Relaxed structures: Ca2Nb2O7

In Ca2Nb2O7, one Ca atom in 8 was replaced by Cu or Y. All runs used one cell of 44 atoms, in which the atoms and the lattice relaxed.

Cu substituting for Ca in Ca2Nb2O7 (Fd-3m), 1 in 8, spin-polarized, relaxed in r2SCAN:
{"group": "P2/m", "cell": {"a": 7.329, "b": 7.384, "c": 10.408, "beta": 90.68}, "sites": [["Ca", "1a", 0, 0, 0], ["Ca", "1f", 0, 0.5, 0.5], ["Ca", "1h", 0.5, 0.5, 0.5], ["Ca", "4o", 0.2624, 0.2519, 0.7544], ["Cu", "1d", 0.5, 0, 0], ["Nb", "1b", 0, 0.5, 0], ["Nb", "1c", 0, 0, 0.5], ["Nb", "1e", 0.5, 0.5, 0], ["Nb", "1g", 0.5, 0, 0.5], ["Nb", "4o", 0.2475, 0.2503, 0.2501], ["O", "2m", 0.2382, 0, 0.1876], ["O", "2m", 0.2518, 0, 0.5715], ["O", "2m", 0.2868, 0, 0.8967], ["O", "2n", 0.2451, 0.5, 0.32], ["O", "2n", 0.2495, 0.5, 0.9315], ["O", "2n", 0.254, 0.5, 0.6297], ["O", "4o", 0.0509, 0.3043, 0.1243], ["O", "4o", 0.0548, 0.193, 0.3755], ["O", "4o", 0.4394, 0.312, 0.1275], ["O", "4o", 0.4423, 0.1932, 0.3754]]}

Cu substituting for Ca in Ca2Nb2O7 (Fd-3m), 1 in 8, spin-polarized, relaxed in PBEsol:
{"group": "P2/m", "cell": {"a": 7.306, "b": 7.364, "c": 10.374, "beta": 90.77}, "sites": [["Ca", "1a", 0, 0, 0], ["Ca", "1f", 0, 0.5, 0.5], ["Ca", "1h", 0.5, 0.5, 0.5], ["Ca", "4o", 0.264, 0.2528, 0.7545], ["Cu", "1d", 0.5, 0, 0], ["Nb", "1b", 0, 0.5, 0], ["Nb", "1c", 0, 0, 0.5], ["Nb", "1e", 0.5, 0.5, 0], ["Nb", "1g", 0.5, 0, 0.5], ["Nb", "4o", 0.2469, 0.2505, 0.2503], ["O", "2m", 0.236, 0, 0.1887], ["O", "2m", 0.252, 0, 0.5718], ["O", "2m", 0.2866, 0, 0.897], ["O", "2n", 0.2445, 0.5, 0.3212], ["O", "2n", 0.2494, 0.5, 0.9308], ["O", "2n", 0.2545, 0.5, 0.6301], ["O", "4o", 0.0503, 0.304, 0.1242], ["O", "4o", 0.0541, 0.1936, 0.3757], ["O", "4o", 0.4391, 0.3126, 0.1279], ["O", "4o", 0.4427, 0.1936, 0.3754]]}

Y substituting for Ca in Ca2Nb2O7 (Fd-3m), 1 in 8, spin-polarized, relaxed in r2SCAN:
{"group": "P2/m", "cell": {"a": 7.378, "b": 7.363, "c": 10.446, "beta": 90.06}, "sites": [["Ca", "1b", 0, 0.5, 0], ["Ca", "1e", 0.5, 0.5, 0], ["Ca", "1g", 0.5, 0, 0.5], ["Ca", "4o", 0.2486, 0.2525, 0.751], ["Nb", "1a", 0, 0, 0], ["Nb", "1d", 0.5, 0, 0], ["Nb", "1f", 0, 0.5, 0.5], ["Nb", "1h", 0.5, 0.5, 0.5], ["Nb", "4o", 0.2513, 0.2484, 0.2496], ["O", "2m", 0.2363, 0, 0.3298], ["O", "2m", 0.2419, 0, 0.6214], ["O", "2m", 0.2499, 0, 0.9314], ["O", "2n", 0.2422, 0.5, 0.1887], ["O", "2n", 0.2505, 0.5, 0.5682], ["O", "2n", 0.2509, 0.5, 0.8761], ["O", "4o", 0.0528, 0.301, 0.3782], ["O", "4o", 0.0567, 0.1928, 0.1253], ["O", "4o", 0.4414, 0.192, 0.128], ["O", "4o", 0.4439, 0.3051, 0.3756], ["Y", "1c", 0, 0, 0.5]]}

Y substituting for Ca in Ca2Nb2O7 (Fd-3m), 1 in 8, spin-polarized, relaxed in PBEsol:
{"group": "P2/m", "cell": {"a": 7.355, "b": 7.328, "c": 10.412, "beta": 90.08}, "sites": [["Ca", "1b", 0, 0.5, 0], ["Ca", "1e", 0.5, 0.5, 0], ["Ca", "1g", 0.5, 0, 0.5], ["Ca", "4o", 0.248, 0.2524, 0.7509], ["Nb", "1a", 0, 0, 0], ["Nb", "1d", 0.5, 0, 0], ["Nb", "1f", 0, 0.5, 0.5], ["Nb", "1h", 0.5, 0.5, 0.5], ["Nb", "4o", 0.2511, 0.2477, 0.2501], ["O", "2m", 0.2352, 0, 0.3318], ["O", "2m", 0.2422, 0, 0.6216], ["O", "2m", 0.2498, 0, 0.9308], ["O", "2n", 0.2408, 0.5, 0.1907], ["O", "2n", 0.2505, 0.5, 0.5683], ["O", "2n", 0.2509, 0.5, 0.8764], ["O", "4o", 0.0518, 0.3, 0.3783], ["O", "4o", 0.0566, 0.1933, 0.1252], ["O", "4o", 0.4417, 0.1917, 0.1275], ["O", "4o", 0.4445, 0.3045, 0.3755], ["Y", "1c", 0, 0, 0.5]]}
